Relaxed structures: ZrMoN2

In ZrMoN2, every Zr atom was replaced by Nb or Ru. Each began in the structure of ZrMoN2, and the atoms and the lattice relaxed within its symmetry.

NbMoN2 (R-3m), unstable to distortion according to a learned potential, relaxed in PBE:
{"group": "R-3m", "cell": {"a": 3.125, "c": 14.888}, "sites": [["Mo", "3a", 0, 0, 0], ["N", "6c", 0, 0, 0.2502], ["Nb", "3b", 0, 0, 0.5]]}

NbMoN2 (R-3m), held on the lattice of ZrMoN2, relaxed in PBE:
{"group": "R-3m", "cell": {"a": 3.197, "c": 15.031}, "sites": [["Mo", "3a", 0, 0, 0], ["N", "6c", 0, 0, 0.2498], ["Nb", "3b", 0, 0, 0.5]]}
